Trigonal CuCrSe2O8 from first principles

CuCrSe2O8 was modelled from AgCrSe2O8 (R-3) by replacing Ag by Cu.

VASP relaxed the cell in HSE06, with PBE PAW potentials (O, Cr_pv, Cu, Se), a 520 eV cutoff, Gaussian smearing of 0.02 eV, 25% exact exchange screened at 0.2 1/Å, and energies, forces and stresses corrected to twice the k-points along each axis by r2SCAN's change. A copy was also relaxed with r2SCAN (VASP) and the machine-learned potential SevenNet-0.

Computing times, on virtual CPUs of a shared AMD EPYC server
Method | k-points | One run
HSE06 (VASP) | 3×3×3 | not given
r2SCAN (VASP) | 7×7×7 | not given
SevenNet-0 | n/a | under 1 s on 1 CPU
PBEsol+DMFT (w2dynamics) | 8×8×8 | 10 min on 8 CPUs
One run is the wall time to compute the 12-atom cell from scratch, at fixed geometry with those k-points, plus any analysis of its bands, orbitals and charges, which differs between methods. Semilocal runs correct the energies, forces and stresses of HSE06 (VASP) for a coarse k-mesh, and a single run's time leaves them out. DMFT's k-points and times are for primitive cells, which can have fewer atoms, and one run covers its bands and all the iterations of its loop.

A machine-learned potential finds that this structure, once disturbed, distorts and gains at least 123 meV per atom. The HSE06 k-mesh is coarse, which can put its gap about 0.05 eV off. The spins were started parallel, and another order may lie lower.

{"space_group": "R-3 (No. 148, hexagonal axes)", "abc_angstrom": [4.842, 4.842, 22.88], "angles": [90, 90, 120], "sites": [["O", "6c", 0, 0, 0.313], ["O", "18f", 0.3554, 0.0023, 0.1147], ["Cr", "3b", 0, 0, 0.5], ["Se", "6c", 0, 0, 0.2423], ["Cu", "3a", 0, 0, 0]]}

Cr has 6 O at 1.97 Å.

Property | HSE06 | r2SCAN | SevenNet-0
Band gap (eV) | 3.27 | 1.13 | n/a
Formation energy (eV/atom) | −0.847 | −0.866 | n/a
Spin moment per atom (μB) | 0.25 | 0.25 | n/a
Volume per atom (Å³) | 12.91 | 11.98 | 12.64
Bulk modulus (GPa) | n/a | n/a | 41
Harmonic-mean electron mass (m_e) | n/a | 0.453 | n/a

In HSE06 the valence edge is mainly Cu d. Dynamical mean-field theory (PBEsol+DMFT in w2dynamics; U = 5.7 eV and J = 0.7 eV on Cr d; a static U of 8 eV on O p and 3 eV on Se p) describes the paramagnet at 600 K. Such results depend on U and J, and a gap is typically 0.6 eV off. The paramagnet is an insulator, whose states are 0% Cr d just below the gap and 27% just above. It has a gap of about 1.2 eV and unscreened d moments of up to 2.9 μB.

At 0 K, SevenNet-0 finds it unstable, with imaginary vibration at the zone centre (down to 108i cm⁻¹).